Relaxed structures: MnCo4Ga3

Biaxial strain was applied to MnCo4Ga3 in the (100) plane. Positive strain is tensile. The atoms and the rest of the lattice relaxed, so that the only stress is the imposed one.

MnCo4Ga3 (Pmmm), +0.8% biaxial strain in the (100) plane, spin-polarized, relaxed in PBEsol (GPAW):
{"group": "Pmmm", "cell": {"a": 2.85, "b": 4.033, "c": 8.066}, "sites": [["Co", "1f", 0.5, 0.5, 0], ["Co", "1h", 0.5, 0.5, 0.5], ["Co", "2s", 0.5, 0, 0.2494], ["Ga", "1c", 0, 0, 0.5], ["Ga", "2r", 0, 0.5, 0.2437], ["Mn", "1a", 0, 0, 0]]}

MnCo4Ga3 (Pmmm), +1.6% biaxial strain in the (100) plane, spin-polarized, relaxed in PBEsol (GPAW):
{"group": "Pmmm", "cell": {"a": 2.821, "b": 4.065, "c": 8.13}, "sites": [["Co", "1f", 0.5, 0.5, 0], ["Co", "1h", 0.5, 0.5, 0.5], ["Co", "2s", 0.5, 0, 0.249], ["Ga", "1c", 0, 0, 0.5], ["Ga", "2r", 0, 0.5, 0.2439], ["Mn", "1a", 0, 0, 0]]}

MnCo4Ga3 (Pmmm), +2.4% biaxial strain in the (100) plane, spin-polarized, relaxed in PBEsol (GPAW):
{"group": "Pmmm", "cell": {"a": 2.797, "b": 4.097, "c": 8.194}, "sites": [["Co", "1f", 0.5, 0.5, 0], ["Co", "1h", 0.5, 0.5, 0.5], ["Co", "2s", 0.5, 0, 0.2487], ["Ga", "1c", 0, 0, 0.5], ["Ga", "2r", 0, 0.5, 0.2439], ["Mn", "1a", 0, 0, 0]]}

MnCo4Ga3 (Pmmm), +2.4% biaxial strain in the (100) plane, other dimensions held, spin-polarized, relaxed in PBEsol (GPAW):
{"group": "Pmmm", "cell": {"a": 2.881, "b": 4.097, "c": 8.194}, "sites": [["Co", "1f", 0.5, 0.5, 0], ["Co", "1h", 0.5, 0.5, 0.5], ["Co", "2s", 0.5, 0, 0.25], ["Ga", "1c", 0, 0, 0.5], ["Ga", "2r", 0, 0.5, 0.243], ["Mn", "1a", 0, 0, 0]]}
